Relaxed structures: Zn2HfSnO6

One point defect at a time was put into Zn2HfSnO6: O vacancy (3-fold site); Sn-on-Hf antisite. The perfect cell has 40 atoms. Its lattice was held, and the atoms relaxed.

A neutral O vacancy (3-fold site) in Zn2HfSnO6 (R3), 40-atom cell, relaxed in PBEsol (VASP):
39
Lattice="0.4936 -5.6001 -5.2727 -0.4936 5.6001 -5.2727 7.7075 0 0" pbc="T T T"
Hf 3.889 0.047 -10.485
O 1.955 0.095 -9.793
O 4.657 -1.067 -8.921
O 7.177 0.935 -8.83
Zn 1.534 0.377 -7.864
Hf 7.346 2.75 -7.871
Sn 3.601 2.796 -7.864
Zn 6.243 -0.475 -7.826
O 5.998 -2.807 -7.251
O 5.482 2.772 -7.088
O 0.501 -1.016 -6.962
O 3.196 0.973 -7.006
O 0.44 1.658 -6.265
O 0.945 -3.785 -6.218
O 3.465 -1.802 -6.226
O 3.064 3.816 -6.145
O 5.872 -0.207 -5.916
Zn 5.864 -2.474 -5.357
Hf 4.019 0.028 -5.439
Zn 1.407 3.103 -5.398
Zn 2.438 -3.094 -5.203
Zn 5.259 3.161 -5.189
Sn 0.358 -0.065 -4.999
O 4.647 -3.678 -4.392
O 6.897 3.831 -4.357
O 4.234 1.722 -4.31
O 7.248 -1.849 -4.229
O 4.19 -0.936 -3.556
O 7.006 1.008 -3.542
O 1.665 2.798 -3.482
O 2.148 -2.8 -3.314
Zn 2.155 -0.273 -2.897
Zn 5.454 0.305 -2.678
Sn 3.526 2.801 -2.684
Hf -0.177 2.738 -2.636
O 3.25 0.97 -1.733
O 0.829 -1.119 -1.61
O 5.795 -0.017 -0.768
Sn 0.024 0.03 -0.083

A neutral Sn-on-Hf antisite in Zn2HfSnO6 (R3), 40-atom cell, relaxed in PBEsol (VASP):
{"group": "R3", "cell": {"a": 10.545, "c": 14.179}, "sites": [["Hf", "9b", 0.166, 0.3335, 0.8312], ["O", "9b", 0.0152, 0.3406, 0.426], ["O", "9b", 0.0169, 0.1763, 0.9271], ["O", "9b", 0.0179, 0.8375, 0.4313], ["O", "9b", 0.021, 0.6788, 0.9302], ["O", "9b", 0.1546, 0.0047, 0.5958], ["O", "9b", 0.1566, 0.1494, 0.0942], ["O", "9b", 0.1594, 0.677, 0.428], ["O", "9b", 0.1594, 0.4825, 0.9286], ["Sn", "3a", 0, 0, 0.4991], ["Sn", "3a", 0, 0, 0.9995], ["Sn", "9b", 0.0001, 0.4993, 0.0001], ["Zn", "3a", 0, 0, 0.2189], ["Zn", "3a", 0, 0, 0.7148], ["Zn", "9b", 0.164, 0.8303, 0.5529], ["Zn", "9b", 0.1658, 0.8321, 0.0477]]}
